RbKPdBr4 (Pmmm)

The starting structure is a calculated one from the Open Quantum Materials Database.

Our DFT code relaxed the cell in r2SCAN, with our DFT code's soft PAW datasets, plane waves to 500 eV, Gaussian smearing of 0.02 eV. That geometry also served for the hybrid HSE06 (VASP). A copy was also relaxed with PBEsol (our DFT code) and the machine-learned potential PET-OMAD-S+D3(BJ).

Computing times, on virtual CPUs of a shared AMD EPYC server
Method | k-points | One run
r2SCAN (our DFT code) | 6×3×3 | 32 s on 1 CPU
PBEsol (our DFT code) | 6×3×3 | 23 s on 1 CPU
MVS (VASP) | 6×3×3 | not given
rSCAN (VASP) | 6×3×3 | not given
HSE06 (VASP) | 3×2×2 | not given
r2SCANh (our DFT code) | 3×2×2 | 54 s on 1 CPU
PET-OMAD-S+D3(BJ) | n/a | under 1 s on 1 CPU
PBEsol+DMFT (w2dynamics) | 8×6×4 | not given
One run is the wall time to compute the 7-atom cell from scratch, at fixed geometry with those k-points, plus any analysis of its bands, orbitals and charges, which differs between methods. DMFT's k-points and times are for primitive cells, which can have fewer atoms, and one run covers its bands and all the iterations of its loop.

The formation energy's elemental references include the Br2 molecule.

Property | Method and value
Band gap (eV) | r2SCAN gives 1.50, HSE06 gives 2.64, PBEsol gives 1.26
Formation energy (eV/atom) | r2SCAN gives −1.460, PBEsol gives −1.296, PET-OMAD-S+D3(BJ) gives −1.359
Volume per atom (Å³) | r2SCAN gives 35.87, PBEsol gives 34.72, PET-OMAD-S+D3(BJ) gives 31.82
Mean static permittivity | r2SCAN gives 5.0
Bulk modulus (GPa) | PBEsol gives 11, PET-OMAD-S+D3(BJ) gives 15
Harmonic-mean electron mass (m_e) | r2SCAN gives 0.881, PBEsol gives 0.793
Long-wavelength refractive index | r2SCAN gives 1.70

In r2SCAN the gap is direct; the valence edge is mainly Br p and Pd d; the conduction edge is mainly Br p and Pd d. Dynamical mean-field theory (PBEsol+DMFT in w2dynamics; U = 5.2 eV and J = 0.7 eV on Pd d; a static U of 3 eV on Br p) describes the paramagnet at 600 K. Such results depend on U and J, and a gap is typically 0.6 eV off. The paramagnet is an insulator, whose states are 75% Pd d just below the gap and 40% just above. It has a gap of about 1.3 eV and no large unscreened d moment.

At 0 K, r2SCAN finds no imaginary vibration at the zone centre.

The crystal is orthorhombic (Pmmm). Its primitive cell in extended XYZ format, in Å:
7
Lattice="0 4.4078 0 0 0 7.4383 7.658 0 0" pbc="T T T"
K 3.829 0 3.719
Br 2.1 2.204 1.751
Br 5.558 2.204 5.687
Br 2.1 2.204 5.687
Br 5.558 2.204 1.751
Rb 0 0 0
Pd 3.829 2.204 0

Rb has 8 Br at 3.51 Å; K has 8 Br at 3.42 Å; Pd has 4 Br at 2.46 Å.